Relaxed structures: Ca2Rh3Al

One point defect at a time was put into Ca2Rh3Al: Al vacancy; Rh-on-Al antisite; Al-on-Ca antisite. The perfect cell has 24 atoms. Its lattice was held, and the atoms relaxed.

Ca2Rh3Al (R-3m), relaxed in r2SCAN+SOC:
{"group": "R-3m", "cell": {"a": 5.551, "c": 11.97}, "sites": [["Al", "3a", 0, 0, 0], ["Ca", "6c", 0, 0, 0.3727], ["Rh", "9d", 0, 0.5, 0.5]]}

A neutral Al vacancy in Ca2Rh3Al (R-3m), 24-atom cell, relaxed in r2SCAN:
{"group": "R-3m", "cell": {"a": 11.103, "c": 11.965}, "sites": [["Al", "9e", 0, 0.5, 0], ["Ca", "6c", 0, 0, 0.377], ["Ca", "18h", 0.0059, 0.5029, 0.6282], ["Rh", "18g", 0, 0.2518, 0.5], ["Rh", "18h", 0.0811, 0.1623, 0.1757]]}

A neutral Al vacancy in Ca2Rh3Al (R-3m), 24-atom cell, relaxed in PBEsol:
{"group": "R-3m", "cell": {"a": 10.999, "c": 11.96}, "sites": [["Al", "9e", 0, 0.5, 0], ["Ca", "6c", 0, 0, 0.3774], ["Ca", "18h", 0.0064, 0.5032, 0.6272], ["Rh", "18g", 0, 0.2517, 0.5], ["Rh", "18h", 0.0811, 0.1623, 0.175]]}

A neutral Al vacancy in Ca2Rh3Al (R-3m), 24-atom cell, relaxed in r2SCAN+SOC:
{"group": "R-3m", "cell": {"a": 11.103, "c": 11.97}, "sites": [["Al", "9e", 0, 0.5, 0], ["Ca", "6c", 0, 0, 0.3771], ["Ca", "18h", 0.0059, 0.5029, 0.6281], ["Rh", "18g", 0, 0.2518, 0.5], ["Rh", "18h", 0.0811, 0.1623, 0.1757]]}

A neutral Rh-on-Al antisite in Ca2Rh3Al (R-3m), 24-atom cell, relaxed in r2SCAN:
{"group": "R-3m", "cell": {"a": 11.103, "c": 11.965}, "sites": [["Al", "9e", 0, 0.5, 0], ["Ca", "6c", 0, 0, 0.3748], ["Ca", "18h", 0.0045, 0.5023, 0.6275], ["Rh", "3a", 0, 0, 0], ["Rh", "18g", 0, 0.2515, 0.5], ["Rh", "18h", 0.0836, 0.1672, 0.1714]]}

A neutral Rh-on-Al antisite in Ca2Rh3Al (R-3m), 24-atom cell, relaxed in PBEsol:
{"group": "R-3m", "cell": {"a": 10.999, "c": 11.96}, "sites": [["Al", "9e", 0, 0.5, 0], ["Ca", "6c", 0, 0, 0.3751], ["Ca", "18h", 0.0049, 0.5024, 0.6266], ["Rh", "3a", 0, 0, 0], ["Rh", "18g", 0, 0.2514, 0.5], ["Rh", "18h", 0.0836, 0.1673, 0.1706]]}

A neutral Rh-on-Al antisite in Ca2Rh3Al (R-3m), 24-atom cell, relaxed in r2SCAN+SOC:
{"group": "R-3m", "cell": {"a": 11.103, "c": 11.97}, "sites": [["Al", "9e", 0, 0.5, 0], ["Ca", "6c", 0, 0, 0.3748], ["Ca", "18h", 0.0045, 0.5022, 0.6275], ["Rh", "3a", 0, 0, 0], ["Rh", "18g", 0, 0.2515, 0.5], ["Rh", "18h", 0.0837, 0.1673, 0.1713]]}

A neutral Al-on-Ca antisite in Ca2Rh3Al (R-3m), 24-atom cell, relaxed in r2SCAN:
{"group": "R3m", "cell": {"a": 11.103, "c": 11.965}, "sites": [["Al", "3a", 0, 0, 0.6384], ["Al", "3a", 0, 0, 0.9947], ["Al", "9b", 0.0019, 0.501, 0.9998], ["Ca", "3a", 0, 0, 0.3774], ["Ca", "9b", 0.001, 0.5005, 0.628], ["Ca", "9b", 0.0041, 0.502, 0.3731], ["Rh", "9b", 0.0822, 0.1643, 0.1663], ["Rh", "9b", 0.1629, 0.0815, 0.8213], ["Rh", "18c", 0.001, 0.2386, 0.504]]}

A neutral Al-on-Ca antisite in Ca2Rh3Al (R-3m), 24-atom cell, relaxed in PBEsol:
{"group": "R3m", "cell": {"a": 10.999, "c": 11.96}, "sites": [["Al", "3a", 0, 0, 0.6356], ["Al", "3a", 0, 0, 0.9953], ["Al", "9b", 0.0022, 0.5011, 0.0002], ["Ca", "3a", 0, 0, 0.3772], ["Ca", "9b", 0.0011, 0.5006, 0.6269], ["Ca", "9b", 0.0036, 0.5018, 0.3738], ["Rh", "9b", 0.0824, 0.1647, 0.1662], ["Rh", "9b", 0.163, 0.0815, 0.8221], ["Rh", "18c", 0.0008, 0.2391, 0.5041]]}

A neutral Al-on-Ca antisite in Ca2Rh3Al (R-3m), 24-atom cell, relaxed in r2SCAN+SOC:
{"group": "R3m", "cell": {"a": 11.103, "c": 11.97}, "sites": [["Al", "3a", 0, 0, 0.6381], ["Al", "3a", 0, 0, 0.9947], ["Al", "9b", 0.002, 0.501, 0.9999], ["Ca", "3a", 0, 0, 0.3772], ["Ca", "9b", 0.0011, 0.5005, 0.628], ["Ca", "9b", 0.004, 0.502, 0.3732], ["Rh", "9b", 0.0821, 0.1642, 0.1663], ["Rh", "9b", 0.1628, 0.0814, 0.8213], ["Rh", "18c", 0.001, 0.2383, 0.504]]}
